Computed properties of Ru2NiSi2 (I4mm)

This crystal was derived from Ru2NiAl2 (I4mm; itself made from Ru2Al3 by substitution) by replacing Al by Si.

The geometry is from r2SCAN (VASP, 500 eV cutoff) under symmetry constraints. Single-point runs followed with RPA@r2SCAN (VASP). Values from PBEsol (VASP) and the machine-learned potential MACE-MPA-0 follow a separate relaxation.

Computing times, on virtual CPUs of a shared Intel Xeon server
Method | k-points | One run
r2SCAN (VASP) | 12×12×12 | 5.2 min on 2 CPUs
PBEsol (VASP) | 12×12×12 | 1.9 min on 1 CPU
v2-sregTM (VASP) | 12×12×12 | 4.4 min on 2 CPUs
revTPSS (VASP) | 12×12×12 | 9.3 min on 1 CPU
RPA@r2SCAN (VASP) | n/a | 77 min on 16 CPUs
MACE-MPA-0 | n/a | under 1 s on 1 CPU
One run is the wall time to compute the 5-atom cell from scratch, at fixed geometry with those k-points, plus any analysis of its bands, orbitals and charges, which differs between methods. The RPA's time for a cell covers about twenty starts of its program, on the primitive cell and several k-meshes, which count as one run.

The properties listed below are for a state with no moment on Ni. The RPA's numerical error is about 5 meV per atom in a crystal with a clear gap and 15 in one without, or at times three times that, so it doesn't resolve smaller differences. Its formation energies count from magnetic elements whose own energies can be 0.1 to 0.2 eV per atom off. The density of states is a broadened average over interpolated bands, and can be 20% or more from the value at the Fermi level itself. A review of the runs doubts the density of states, as the average over energy may be far from the value at the Fermi level itself, and can even change the other way.

The crystal is tetragonal (I4mm). Its primitive cell in extended XYZ format, in Å:
5
Lattice="0 2.0363 -2.0363 0 2.0363 2.0363 7.2717 0 -2.0363" pbc="T T T"
Si 7.241 2.036 0
Si 2.997 2.036 -2.036
Ni 4.168 2.036 0
Ru 5.913 2.036 -2.036
Ru 1.496 2.036 0

Property | Method and value
Formation energy (eV/atom) | r2SCAN gives −0.453, PBEsol gives −0.516, RPA@r2SCAN gives −0.381, MACE-MPA-0 gives −0.459
Volume per atom (Å³) | r2SCAN gives 12.06, PBEsol gives 11.99, MACE-MPA-0 gives 12.23
Bulk modulus (GPa) | MACE-MPA-0 gives 251
Density of states at E_F (states/eV per atom) | r2SCAN gives 0.74, PBEsol gives 0.80

It has no band gap in r2SCAN, and the states at the Fermi level are mainly Ru d and Ni d.

At 0 K, MACE-MPA-0 finds it unstable, with imaginary vibration in a supercell of 80 atoms (down to 30i cm⁻¹).